Relaxed structures: Ta2W2Mo

Biaxial strain was applied to Ta2W2Mo in the (001) plane. Positive strain is tensile. The atoms and the rest of the lattice relaxed, so that the only stress is the imposed one.

Ta2W2Mo (I4mm), +1% biaxial strain in the (001) plane, relaxed in PBE (VASP):
{"group": "I4mm", "cell": {"a": 3.255, "c": 16.052}, "sites": [["Mo", "2a", 0, 0, 0.3973], ["Ta", "2a", 0, 0, 0.1996], ["Ta", "2a", 0, 0, 0.9998], ["W", "2a", 0, 0, 0.6001], ["W", "2a", 0, 0, 0.8033]]}

Ta2W2Mo (I4mm), +2% biaxial strain in the (001) plane, relaxed in PBE (VASP):
{"group": "I4mm", "cell": {"a": 3.287, "c": 15.933}, "sites": [["Mo", "2a", 0, 0, 0.3973], ["Ta", "2a", 0, 0, 0.1995], ["Ta", "2a", 0, 0, 0.9999], ["W", "2a", 0, 0, 0.6001], ["W", "2a", 0, 0, 0.8032]]}

Ta2W2Mo (I4mm), +3% biaxial strain in the (001) plane, relaxed in PBE (VASP):
{"group": "I4mm", "cell": {"a": 3.319, "c": 15.815}, "sites": [["Mo", "2a", 0, 0, 0.3974], ["Ta", "2a", 0, 0, 0.1995], ["Ta", "2a", 0, 0, 0.9999], ["W", "2a", 0, 0, 0.6002], ["W", "2a", 0, 0, 0.803]]}

Ta2W2Mo (I4mm), +3% biaxial strain in the (001) plane, other dimensions held, relaxed in PBE (VASP):
{"group": "I4mm", "cell": {"a": 3.319, "c": 16.179}, "sites": [["Mo", "2a", 0, 0, 0.397], ["Ta", "2a", 0, 0, 0.0001], ["Ta", "2a", 0, 0, 0.1994], ["W", "2a", 0, 0, 0.6002], ["W", "2a", 0, 0, 0.8034]]}
